Trigonal RbNaSeO4 from first principles

This crystal was built from KNaSeO4 (P-3m1; itself made from KNaSO4 by substitution) by replacing K by Rb.

Method
Structure relaxed by PBEsol in the program GPAW. Also run on that structure: the hybrid HSE06@PBE (GPAW). Relaxed separately: the machine-learned potential MACE-MPA-0+D3(BJ).

Computing times, on virtual CPUs of a shared server
Method | k-points | One run
PBEsol (GPAW) | 5×5×4 | 4.7 min on 2 CPUs
mBJ (VASP) | 5×5×4 | not given
HSE06@PBE (GPAW) | 3×3×2 | 2.8 min on 4 CPUs
MACE-MPA-0+D3(BJ) | n/a | under 1 s on 1 CPU
One run is the wall time to compute the 14-atom cell from scratch, at fixed geometry with those k-points, plus any analysis of its bands, orbitals and charges, which differs between methods.

A machine-learned potential finds that this structure, once disturbed, distorts and gains at least 29 meV per atom.

Structure
The crystal is trigonal (P-3m1). Its primitive cell in fractional coordinates:
a, b, c = 5.879, 5.879, 7.596 Å; α, β, γ = 90°, 90°, 120°
O 0.8204 0.6409 0.7091
O 0.6409 0.8204 0.2909
O 0.1796 0.3591 0.2909
O 0.3591 0.1796 0.7091
O 0.6667 0.3333 0.0029
O 0.8204 0.1796 0.7091
O 0.1796 0.8204 0.2909
O 0.3333 0.6667 0.9971
Na 0 0 0.5
Na 0 0 0
Rb 0.3333 0.6667 0.6553
Rb 0.6667 0.3333 0.3447
Se 0.3333 0.6667 0.2126
Se 0.6667 0.3333 0.7874

Stability
At 0 K, MACE-MPA-0+D3(BJ) finds it unstable, with imaginary vibration at the zone centre (down to 39i cm⁻¹).

Properties
Method | Band gap (eV) | Formation energy (eV/atom) | Volume per atom (Å³) | Harmonic-mean electron mass (m_e)
PBEsol | 3.63 | −1.371 | 16.24 | 0.512
HSE06@PBE | 5.58 | n/a | n/a | n/a
MACE-MPA-0+D3(BJ) | n/a | −1.555 | 16.32 | n/a

In PBEsol the gap is nearly direct; the valence edge is mainly O p; the conduction edge is mainly O p and O s.